Relaxed structures: Ta2N

In Ta2N, one Ta atom in 18 was replaced by Ru or Bi. All runs used one cell of 27 atoms, in which the atoms and the lattice relaxed.

Ru substituting for Ta in Ta2N (P-31m), 1 in 18, relaxed in r2SCAN:
27
Lattice="-2.623 -4.5865 -4.9282 2.623 -4.5865 4.9282 -5.2551 0 4.933" pbc="T T T"
Ta -4.354 -4.587 -1.266
Ta -1.735 -6.111 -1.196
Ta -1.735 -3.062 -1.196
N -7.856 -4.587 0.023
N -2.658 -4.587 0.036
Ta -0.849 -7.675 1.222
Ta -3.526 -6.117 1.232
Ta -0.875 -4.587 1.229
Ta -3.526 -3.056 1.232
Ta -0.849 -1.499 1.222
Ru -6.201 -4.587 1.252
N -2.622 -7.64 2.432
N -2.622 -1.533 2.432
N -5.275 -6.16 2.493
N 0.015 -6.133 2.455
N -5.275 -3.013 2.493
N 0.015 -3.04 2.455
Ta -1.757 -6.119 3.705
Ta -4.368 -4.587 3.656
Ta 0.828 -4.587 3.712
Ta -1.757 -3.054 3.705
Ta -4.332 -7.685 3.756
Ta -4.332 -1.488 3.756
N -2.652 -4.587 4.921
Ta -3.496 -6.156 6.122
Ta -0.903 -4.587 6.127
Ta -3.496 -3.017 6.122

Ru substituting for Ta in Ta2N (P-31m), 1 in 18, relaxed in PBEsol:
27
Lattice="-2.6092 -4.5623 -4.9054 2.6092 -4.5623 4.9054 -5.2321 0 4.9127" pbc="T T T"
Ta -4.341 -4.562 -1.255
Ta -1.73 -6.077 -1.196
Ta -1.73 -3.047 -1.196
N -7.815 -4.562 0.026
N -2.642 -4.562 0.031
Ta -0.843 -7.632 1.22
Ta -3.51 -6.082 1.228
Ta -0.871 -4.562 1.225
Ta -3.51 -3.043 1.228
Ta -0.843 -1.492 1.22
Ru -6.17 -4.562 1.253
N -2.609 -7.599 2.424
N 0.011 -6.097 2.447
N 0.011 -3.028 2.447
N -2.609 -1.525 2.424
N -5.251 -6.118 2.478
N -5.251 -3.007 2.478
Ta -4.351 -4.562 3.646
Ta -4.316 -7.64 3.736
Ta -1.751 -6.084 3.687
Ta 0.833 -4.562 3.692
Ta -1.751 -3.04 3.687
Ta -4.316 -1.485 3.736
N -2.64 -4.562 4.903
Ta -3.482 -6.12 6.101
Ta -0.897 -4.562 6.103
Ta -3.482 -3.004 6.101

Ru substituting for Ta in Ta2N (P-31m), 1 in 18, relaxed in r2SCAN+SOC:
27
Lattice="-2.6228 -4.5833 -4.9268 2.6228 -4.5833 4.9268 -5.2532 0 4.9309" pbc="T T T"
Ta -4.355 -4.583 -1.265
Ta -1.736 -6.107 -1.196
Ta -1.736 -3.06 -1.196
N -7.853 -4.583 0.023
N -2.658 -4.583 0.036
Ta -0.849 -7.669 1.221
Ta -3.524 -6.112 1.232
Ta -0.875 -4.583 1.227
Ta -3.524 -3.054 1.232
Ta -0.849 -1.497 1.221
Ru -6.2 -4.583 1.254
N -2.621 -7.634 2.432
N -2.621 -1.533 2.432
N -5.272 -6.155 2.491
N 0.015 -6.129 2.453
N -5.272 -3.012 2.491
N 0.015 -3.038 2.453
Ta -1.756 -6.114 3.704
Ta -4.368 -4.583 3.657
Ta 0.829 -4.583 3.71
Ta -1.756 -3.053 3.704
Ta -4.331 -7.68 3.754
Ta -4.331 -1.486 3.754
N -2.65 -4.583 4.92
Ta -3.493 -6.152 6.12
Ta -0.903 -4.583 6.126
Ta -3.493 -3.015 6.12

Ru substituting for Ta in Ta2N (P-31m), 1 in 18, relaxed in HSE06:
27
Lattice="-2.6147 -4.5711 -4.9209 2.6147 -4.5711 4.9209 -5.2409 0 4.9272" pbc="T T T"
Ta -4.348 -4.571 -1.264
Ta -1.73 -6.089 -1.196
Ta -1.73 -3.053 -1.196
N -7.823 -4.571 0.031
N -2.65 -4.571 0.038
Ta -0.846 -7.653 1.225
Ta -3.512 -6.099 1.233
Ta -0.872 -4.571 1.231
Ta -3.512 -3.044 1.233
Ta -0.846 -1.489 1.225
Ru -6.187 -4.571 1.264
N -2.615 -7.616 2.43
N -2.615 -1.526 2.43
N -5.265 -6.129 2.48
N 0.016 -6.113 2.453
N -5.265 -3.013 2.48
N 0.016 -3.029 2.453
Ta -4.351 -4.571 3.646
Ta -4.322 -7.66 3.75
Ta -1.754 -6.099 3.698
Ta 0.823 -4.571 3.709
Ta -1.754 -3.043 3.698
Ta -4.322 -1.482 3.75
N -2.645 -4.571 4.914
Ta -3.487 -6.141 6.113
Ta -0.907 -4.571 6.12
Ta -3.487 -3.001 6.113

Bi substituting for Ta in Ta2N (P-31m), 1 in 18, relaxed in r2SCAN:
27
Lattice="-2.7338 -4.6475 -4.9866 2.7338 -4.6475 4.9866 -5.2598 0 4.8754" pbc="T T T"
Ta -4.381 -4.648 -1.341
Ta -1.769 -6.215 -1.209
Ta -1.769 -3.08 -1.209
N -2.666 -4.648 -0.001
Bi -6.119 -4.648 1.033
Ta -0.875 -7.748 1.176
Ta -3.515 -6.226 1.215
Ta -0.887 -4.648 1.219
Ta -3.515 -3.069 1.215
Ta -0.875 -1.547 1.176
N -2.616 -7.768 2.43
N -2.616 -1.527 2.43
N -5.227 -6.399 2.519
N 0.006 -6.232 2.46
N 0.006 -3.063 2.46
N -5.227 -2.896 2.519
Ta -4.359 -4.648 3.636
Ta -4.382 -7.792 3.686
Ta -1.754 -6.215 3.708
Ta 0.838 -4.648 3.689
Ta -1.754 -3.08 3.708
Ta -4.382 -1.503 3.686
N 2.526 -4.648 4.842
N -2.611 -4.648 4.897
Ta -3.458 -6.154 6.14
Ta -0.803 -4.648 6.142
Ta -3.458 -3.141 6.14

Bi substituting for Ta in Ta2N (P-31m), 1 in 18, relaxed in PBEsol:
27
Lattice="-2.7214 -4.6175 -4.9681 2.7214 -4.6175 4.9681 -5.2379 0 4.8584" pbc="T T T"
Ta -4.362 -4.617 -1.341
Ta -1.762 -6.172 -1.211
Ta -1.762 -3.063 -1.211
N -2.652 -4.617 -0.009
Bi -6.098 -4.617 1.022
Ta -0.872 -7.696 1.173
Ta -3.501 -6.184 1.209
Ta -0.885 -4.617 1.215
Ta -3.501 -3.051 1.209
Ta -0.872 -1.539 1.173
N -2.604 -7.718 2.424
N -2.604 -1.517 2.424
N -5.202 -6.335 2.51
N 0.002 -6.189 2.45
N 0.002 -3.045 2.45
N -5.202 -2.9 2.51
Ta -4.344 -4.617 3.638
Ta -4.364 -7.741 3.668
Ta -1.747 -6.174 3.693
Ta 0.834 -4.617 3.67
Ta -1.747 -3.061 3.693
Ta -4.364 -1.494 3.668
N 2.514 -4.617 4.829
N -2.595 -4.617 4.885
Ta -3.44 -6.116 6.129
Ta -0.803 -4.617 6.127
Ta -3.44 -3.119 6.129

Bi substituting for Ta in Ta2N (P-31m), 1 in 18, relaxed in r2SCAN+SOC:
27
Lattice="-2.7347 -4.6454 -4.9899 2.7347 -4.6454 4.9899 -5.2544 0 4.8747" pbc="T T T"
Ta -4.37 -4.645 -1.352
Ta -1.77 -6.212 -1.209
Ta -1.77 -3.078 -1.209
N -2.668 -4.645 0.001
Bi -6.097 -4.645 1.008
Ta -0.874 -7.746 1.175
Ta -3.515 -6.224 1.217
Ta -0.888 -4.645 1.219
Ta -3.515 -3.067 1.217
Ta -0.874 -1.544 1.175
N -2.613 -7.764 2.429
N -2.613 -1.527 2.429
N -5.223 -6.4 2.528
N 0.007 -6.232 2.459
N 0.007 -3.059 2.459
N -5.223 -2.891 2.528
Ta -4.358 -4.645 3.637
Ta -4.377 -7.792 3.688
Ta -1.752 -6.212 3.709
Ta 0.835 -4.645 3.69
Ta -1.752 -3.079 3.709
Ta -4.377 -1.499 3.688
N 2.519 -4.645 4.842
N -2.61 -4.645 4.897
Ta -3.451 -6.153 6.143
Ta -0.802 -4.645 6.143
Ta -3.451 -3.138 6.143

Bi substituting for Ta in Ta2N (P-31m), 1 in 18, relaxed in HSE06:
27
Lattice="-2.7262 -4.6378 -4.9732 2.7262 -4.6378 4.9732 -5.2465 0 4.863" pbc="T T T"
Ta -4.379 -4.638 -1.329
Ta -1.763 -6.201 -1.211
Ta -1.763 -3.075 -1.211
N -2.659 -4.638 0.001
Bi -6.113 -4.638 1.04
Ta -0.868 -7.738 1.18
Ta -3.507 -6.214 1.215
Ta -0.885 -4.638 1.219
Ta -3.507 -3.062 1.215
Ta -0.868 -1.538 1.18
N -2.609 -7.753 2.423
N -2.609 -1.523 2.423
N -5.214 -6.384 2.508
N 0.006 -6.216 2.456
N 0.006 -3.06 2.456
N -5.214 -2.892 2.508
Ta -4.343 -4.638 3.619
Ta -4.372 -7.777 3.673
Ta -1.751 -6.201 3.696
Ta 0.84 -4.638 3.681
Ta -1.751 -3.075 3.696
Ta -4.372 -1.499 3.673
N 2.527 -4.638 4.828
N -2.606 -4.638 4.884
Ta -3.452 -6.144 6.122
Ta -0.8 -4.638 6.124
Ta -3.452 -3.132 6.122
